Relaxed structures: Au5Al

In Au5Al, every Au atom was replaced by Co, Ni or Ir. Each began in the structure of Au5Al, and the atoms and the lattice relaxed within its symmetry.

Au5Al (P4/mmm), relaxed in PBEsol (our DFT code):
{"group": "P4/mmm", "cell": {"a": 3.447, "c": 8.452}, "sites": [["Al", "1d", 0.5, 0.5, 0.5], ["Au", "1a", 0, 0, 0], ["Au", "2g", 0, 0, 0.3411], ["Au", "2h", 0.5, 0.5, 0.1728]]}

Au5Al (P4/mmm), relaxed in LDA (VASP):
{"group": "P4/mmm", "cell": {"a": 3.427, "c": 8.387}, "sites": [["Al", "1d", 0.5, 0.5, 0.5], ["Au", "1a", 0, 0, 0], ["Au", "2g", 0, 0, 0.3408], ["Au", "2h", 0.5, 0.5, 0.1728]]}

Au5Al (P4/mmm), relaxed in MS-B86bl (VASP):
{"group": "P4/mmm", "cell": {"a": 3.457, "c": 8.43}, "sites": [["Al", "1d", 0.5, 0.5, 0.5], ["Au", "1a", 0, 0, 0], ["Au", "2g", 0, 0, 0.3408], ["Au", "2h", 0.5, 0.5, 0.1732]]}

Co5Al (P4/mmm), spin-polarized, unstable to distortion according to a learned potential, relaxed in PBEsol (our DFT code):
{"group": "P4/mmm", "cell": {"a": 2.849, "c": 8.039}, "sites": [["Al", "1d", 0.5, 0.5, 0.5], ["Co", "1a", 0, 0, 0], ["Co", "2g", 0, 0, 0.3232], ["Co", "2h", 0.5, 0.5, 0.1573]]}

Co5Al (P4/mmm), spin-polarized, unstable to distortion according to a learned potential, relaxed in LDA (VASP):
{"group": "P4/mmm", "cell": {"a": 2.815, "c": 7.947}, "sites": [["Al", "1d", 0.5, 0.5, 0.5], ["Co", "1a", 0, 0, 0], ["Co", "2g", 0, 0, 0.3225], ["Co", "2h", 0.5, 0.5, 0.1565]]}

Co5Al (P4/mmm), spin-polarized, unstable to distortion according to a learned potential, relaxed in r2SCAN (VASP):
{"group": "P4/mmm", "cell": {"a": 2.817, "c": 8.475}, "sites": [["Al", "1d", 0.5, 0.5, 0.5], ["Co", "1a", 0, 0, 0], ["Co", "2g", 0, 0, 0.3249], ["Co", "2h", 0.5, 0.5, 0.1632]]}

Co5Al (P4/mmm), spin-polarized, unstable to distortion according to a learned potential, relaxed in MS-B86bl (VASP):
{"group": "P4/mmm", "cell": {"a": 2.883, "c": 8.094}, "sites": [["Al", "1d", 0.5, 0.5, 0.5], ["Co", "1a", 0, 0, 0], ["Co", "2g", 0, 0, 0.3212], ["Co", "2h", 0.5, 0.5, 0.1578]]}

Co5Al (P4/mmm), spin-polarized, unstable to distortion according to a learned potential, relaxed in HSE06 (our DFT code) (doubtful):
{"group": "P4/mmm", "cell": {"a": 2.891, "c": 8.524}, "sites": [["Al", "1d", 0.5, 0.5, 0.5], ["Co", "1a", 0, 0, 0], ["Co", "2g", 0, 0, 0.3232], ["Co", "2h", 0.5, 0.5, 0.167]]}

Ni5Al (P4/mmm), spin-polarized, unstable to distortion according to a learned potential, relaxed in PBEsol (our DFT code):
{"group": "P4/mmm", "cell": {"a": 2.877, "c": 7.851}, "sites": [["Al", "1d", 0.5, 0.5, 0.5], ["Ni", "1a", 0, 0, 0], ["Ni", "2g", 0, 0, 0.3274], ["Ni", "2h", 0.5, 0.5, 0.1588]]}

Ni5Al (P4/mmm), spin-polarized, unstable to distortion according to a learned potential, relaxed in LDA (VASP):
{"group": "P4/mmm", "cell": {"a": 2.845, "c": 7.778}, "sites": [["Al", "1d", 0.5, 0.5, 0.5], ["Ni", "1a", 0, 0, 0], ["Ni", "2g", 0, 0, 0.3271], ["Ni", "2h", 0.5, 0.5, 0.1589]]}

Ni5Al (P4/mmm), spin-polarized, unstable to distortion according to a learned potential, relaxed in r2SCAN (VASP):
{"group": "P4/mmm", "cell": {"a": 2.891, "c": 7.836}, "sites": [["Al", "1d", 0.5, 0.5, 0.5], ["Ni", "1a", 0, 0, 0], ["Ni", "2g", 0, 0, 0.3277], ["Ni", "2h", 0.5, 0.5, 0.1584]]}

Ni5Al (P4/mmm), spin-polarized, unstable to distortion according to a learned potential, relaxed in MS-B86bl (VASP):
{"group": "P4/mmm", "cell": {"a": 2.911, "c": 7.762}, "sites": [["Al", "1d", 0.5, 0.5, 0.5], ["Ni", "1a", 0, 0, 0], ["Ni", "2g", 0, 0, 0.3255], ["Ni", "2h", 0.5, 0.5, 0.1581]]}

Ir5Al (P4/mmm), unstable to distortion according to a learned potential, relaxed in LDA (VASP):
{"group": "P4/mmm", "cell": {"a": 3.291, "c": 7.931}, "sites": [["Al", "1d", 0.5, 0.5, 0.5], ["Ir", "1a", 0, 0, 0], ["Ir", "2g", 0, 0, 0.3332], ["Ir", "2h", 0.5, 0.5, 0.1656]]}

Ir5Al (P4/mmm), unstable to distortion according to a learned potential, relaxed in r2SCAN (VASP):
{"group": "P4/mmm", "cell": {"a": 3.322, "c": 7.962}, "sites": [["Al", "1d", 0.5, 0.5, 0.5], ["Ir", "1a", 0, 0, 0], ["Ir", "2g", 0, 0, 0.3335], ["Ir", "2h", 0.5, 0.5, 0.167]]}

Ir5Al (P4/mmm), unstable to distortion according to a learned potential, relaxed in MS-B86bl (VASP):
{"group": "P4/mmm", "cell": {"a": 3.291, "c": 7.971}, "sites": [["Al", "1d", 0.5, 0.5, 0.5], ["Ir", "1a", 0, 0, 0], ["Ir", "2g", 0, 0, 0.3317], ["Ir", "2h", 0.5, 0.5, 0.1631]]}

Ir5Al (P4/mmm), unstable to distortion according to a learned potential, relaxed in HSE06 (our DFT code):
{"group": "P4/mmm", "cell": {"a": 3.314, "c": 7.866}, "sites": [["Al", "1d", 0.5, 0.5, 0.5], ["Ir", "1a", 0, 0, 0], ["Ir", "2g", 0, 0, 0.3331], ["Ir", "2h", 0.5, 0.5, 0.1704]]}

Ir5Al (P4/mmm), held on the lattice of Au5Al, relaxed in PBEsol (our DFT code):
{"group": "P4/mmm", "cell": {"a": 3.447, "c": 8.452}, "sites": [["Al", "1d", 0.5, 0.5, 0.5], ["Ir", "1a", 0, 0, 0], ["Ir", "2g", 0, 0, 0.3247], ["Ir", "2h", 0.5, 0.5, 0.1518]]}

Ir5Al (P4/mmm), held on the lattice of Au5Al, relaxed in LDA (VASP):
{"group": "P4/mmm", "cell": {"a": 3.427, "c": 8.387}, "sites": [["Al", "1d", 0.5, 0.5, 0.5], ["Ir", "1a", 0, 0, 0], ["Ir", "2g", 0, 0, 0.3259], ["Ir", "2h", 0.5, 0.5, 0.1537]]}

Ir5Al (P4/mmm), held on the lattice of Au5Al, relaxed in r2SCAN (VASP):
{"group": "P4/mmm", "cell": {"a": 3.485, "c": 8.49}, "sites": [["Al", "1d", 0.5, 0.5, 0.5], ["Ir", "1a", 0, 0, 0], ["Ir", "2g", 0, 0, 0.3258], ["Ir", "2h", 0.5, 0.5, 0.1517]]}

Ir5Al (P4/mmm), held on the lattice of Au5Al, relaxed in MS-B86bl (VASP):
{"group": "P4/mmm", "cell": {"a": 3.457, "c": 8.429}, "sites": [["Al", "1d", 0.5, 0.5, 0.5], ["Ir", "1a", 0, 0, 0], ["Ir", "2g", 0, 0, 0.3233], ["Ir", "2h", 0.5, 0.5, 0.1517]]}

Ir5Al (P4/mmm), held on the lattice of Au5Al, relaxed in HSE06 (our DFT code) (doubtful: it relaxed to a cell whose proportions differ from the given one's by over 8%):
{"group": "P4/mmm", "cell": {"a": 3.352, "c": 9.11}, "sites": [["Al", "1d", 0.5, 0.5, 0.5], ["Ir", "1a", 0, 0, 0], ["Ir", "2g", 0, 0, 0.3306], ["Ir", "2h", 0.5, 0.5, 0.1381]]}
